Computed properties of TaWMoP3 (Amm2)

The starting structure is that of MoP (P-6m2), with 1/3 of the Mo replaced by Ta and 1/3 of the Mo replaced by W in one ordered arrangement.

Method
PBEsol: plane-wave DFT, gave the structure
PET-OMat-S: machine-learned potential, relaxed for itself

Computing times, on virtual CPUs of a shared Intel Xeon (Granite Rapids) server
Method | k-points | One run
PBEsol | 11×11×11 | 87 s on 2 CPUs
r2SCAN | 11×11×11 | 4 min on 1 CPU
PET-OMat-S | n/a | under 1 s on 1 CPU
One run is the wall time to compute the 6-atom cell from scratch, at fixed geometry with those k-points, plus any analysis of its bands, orbitals and charges, which differs between methods.

The density of states is a broadened average over interpolated bands, and can be 20% or more from the value at the Fermi level itself. The formation energy's elemental references include orthorhombic P.

Structure
Orthorhombic, Amm2 (No. 38), with a = 3.214 Å, b = 3.237 Å, c = 16.855 Å
P 2b (1/2, 0, 0.4418), 2b (1/2, 0, 0.1133), 2b (1/2, 0, 0.7785)
Mo 2a (0, 0, 0.3308)
Ta 2a (0, 0, 0.0001)
W 2a (0, 0, 0.6686)

Properties
Property | PBEsol | PET-OMat-S
Formation energy (eV/atom) | −0.759 | −0.658
Volume per atom (Å³) | 14.61 | 15.02
Bulk modulus (GPa) | 236 | 209
Density of states at E_F (states/eV per atom) | 0.42 | n/a
Shear modulus (GPa) | 141 | 129
Highest phonon at Γ (cm⁻¹) | 433 | 423

It has no band gap in PBEsol, and the states at the Fermi level are mainly Mo d, W d and Ta d.

Stability
At 0 K, PBEsol finds no imaginary vibration at the zone centre.